Relaxed structures: NiPdZn10

A uniaxial stress strained NiPdZn10 along [010]. Positive strain is tensile. Indices refer to the conventional cell of the ordered crystal (Imm2). On the hexagonal axes of the simpler crystal in which Ni and Pd aren't told apart, [010] is of the type <0001>. The atoms and the rest of the lattice relaxed, so that the only stress is the imposed one.

NiPdZn10 (Imm2), +0.75% uniaxial strain along [010], relaxed in r2SCAN:
{"group": "Imm2", "cell": {"a": 8.124, "b": 8.581, "c": 4.654}, "sites": [["Ni", "2a", 0, 0, 0.0001], ["Pd", "2b", 0, 0.5, 0.9989], ["Zn", "4c", 0.1628, 0, 0.4978], ["Zn", "4c", 0.172, 0.5, 0.5008], ["Zn", "4d", 0, 0.2462, 0.3282], ["Zn", "8e", 0.1634, 0.2449, 0.8369]]}

NiPdZn10 (Imm2), +0.75% uniaxial strain along [010], relaxed in PBEsol:
{"group": "Imm2", "cell": {"a": 8.09, "b": 8.544, "c": 4.634}, "sites": [["Ni", "2a", 0, 0, 0.0001], ["Pd", "2b", 0, 0.5, 0.999], ["Zn", "4c", 0.163, 0, 0.4978], ["Zn", "4c", 0.1717, 0.5, 0.5007], ["Zn", "4d", 0, 0.2463, 0.3283], ["Zn", "8e", 0.1634, 0.245, 0.8369]]}

NiPdZn10 (Imm2), +0.75% uniaxial strain along [010], relaxed in HSE06:
{"group": "Imm2", "cell": {"a": 8.235, "b": 8.681, "c": 4.719}, "sites": [["Ni", "2a", 0, 0, 0.0002], ["Pd", "2b", 0, 0.5, 0.9985], ["Zn", "4c", 0.1631, 0, 0.498], ["Zn", "4c", 0.1711, 0.5, 0.5004], ["Zn", "4d", 0, 0.2462, 0.3257], ["Zn", "8e", 0.1621, 0.2451, 0.8383]]}

NiPdZn10 (Imm2), +1.5% uniaxial strain along [010], relaxed in r2SCAN:
{"group": "Imm2", "cell": {"a": 8.104, "b": 8.645, "c": 4.642}, "sites": [["Ni", "2a", 0, 0, 0.0003], ["Pd", "2b", 0, 0.5, 0.9987], ["Zn", "4c", 0.1625, 0, 0.498], ["Zn", "4c", 0.1722, 0.5, 0.5006], ["Zn", "4d", 0, 0.2462, 0.3281], ["Zn", "8e", 0.1633, 0.2449, 0.8369]]}

NiPdZn10 (Imm2), +1.5% uniaxial strain along [010], relaxed in PBEsol:
{"group": "Imm2", "cell": {"a": 8.07, "b": 8.607, "c": 4.622}, "sites": [["Ni", "2a", 0, 0, 0.0003], ["Pd", "2b", 0, 0.5, 0.9988], ["Zn", "4c", 0.1628, 0, 0.498], ["Zn", "4c", 0.172, 0.5, 0.5005], ["Zn", "4d", 0, 0.2463, 0.3282], ["Zn", "8e", 0.1634, 0.2451, 0.8369]]}

NiPdZn10 (Imm2), +1.5% uniaxial strain along [010], relaxed in HSE06:
{"group": "Imm2", "cell": {"a": 8.213, "b": 8.745, "c": 4.708}, "sites": [["Ni", "2a", 0, 0, 0.0005], ["Pd", "2b", 0, 0.5, 0.9984], ["Zn", "4c", 0.1628, 0, 0.4982], ["Zn", "4c", 0.1714, 0.5, 0.5003], ["Zn", "4d", 0, 0.2463, 0.3256], ["Zn", "8e", 0.1621, 0.2452, 0.8382]]}

NiPdZn10 (Imm2), +2.25% uniaxial strain along [010], relaxed in r2SCAN:
{"group": "Imm2", "cell": {"a": 8.086, "b": 8.709, "c": 4.632}, "sites": [["Ni", "2a", 0, 0, 0.0005], ["Pd", "2b", 0, 0.5, 0.9984], ["Zn", "4c", 0.1623, 0, 0.4981], ["Zn", "4c", 0.1724, 0.5, 0.5004], ["Zn", "4d", 0, 0.2463, 0.328], ["Zn", "8e", 0.1633, 0.2449, 0.837]]}

NiPdZn10 (Imm2), +2.25% uniaxial strain along [010], relaxed in PBEsol:
{"group": "Imm2", "cell": {"a": 8.051, "b": 8.671, "c": 4.612}, "sites": [["Ni", "2a", 0, 0, 0.0005], ["Pd", "2b", 0, 0.5, 0.9986], ["Zn", "4c", 0.1625, 0, 0.4982], ["Zn", "4c", 0.1722, 0.5, 0.5003], ["Zn", "4d", 0, 0.2464, 0.328], ["Zn", "8e", 0.1633, 0.2451, 0.8369]]}

NiPdZn10 (Imm2), +2.25% uniaxial strain along [010], relaxed in HSE06:
{"group": "Imm2", "cell": {"a": 8.197, "b": 8.81, "c": 4.698}, "sites": [["Ni", "2a", 0, 0, 0.0006], ["Pd", "2b", 0, 0.5, 0.9982], ["Zn", "4c", 0.1626, 0, 0.4983], ["Zn", "4c", 0.1716, 0.5, 0.5001], ["Zn", "4d", 0, 0.2464, 0.3256], ["Zn", "8e", 0.1621, 0.2452, 0.8383]]}

NiPdZn10 (Imm2), +2.25% uniaxial strain along [010], other dimensions held, relaxed in r2SCAN:
{"group": "Imm2", "cell": {"a": 8.143, "b": 8.709, "c": 4.667}, "sites": [["Ni", "2a", 0, 0, 0.0005], ["Pd", "2b", 0, 0.5, 0.9986], ["Zn", "4c", 0.1625, 0, 0.4981], ["Zn", "4c", 0.1722, 0.5, 0.5006], ["Zn", "4d", 0, 0.2462, 0.3273], ["Zn", "8e", 0.163, 0.2449, 0.8372]]}

NiPdZn10 (Imm2), +2.25% uniaxial strain along [010], other dimensions held, relaxed in PBEsol:
{"group": "Imm2", "cell": {"a": 8.106, "b": 8.671, "c": 4.649}, "sites": [["Ni", "2a", 0, 0, 0.0005], ["Pd", "2b", 0, 0.5, 0.9987], ["Zn", "4c", 0.1627, 0, 0.4982], ["Zn", "4c", 0.172, 0.5, 0.5005], ["Zn", "4d", 0, 0.2463, 0.3273], ["Zn", "8e", 0.163, 0.245, 0.8372]]}

NiPdZn10 (Imm2), +2.25% uniaxial strain along [010], other dimensions held, relaxed in HSE06:
{"group": "Imm2", "cell": {"a": 8.256, "b": 8.81, "c": 4.733}, "sites": [["Ni", "2a", 0, 0, 0.0007], ["Pd", "2b", 0, 0.5, 0.9982], ["Zn", "4c", 0.1628, 0, 0.4983], ["Zn", "4c", 0.1714, 0.5, 0.5002], ["Zn", "4d", 0, 0.2463, 0.3249], ["Zn", "8e", 0.1617, 0.2452, 0.8386]]}
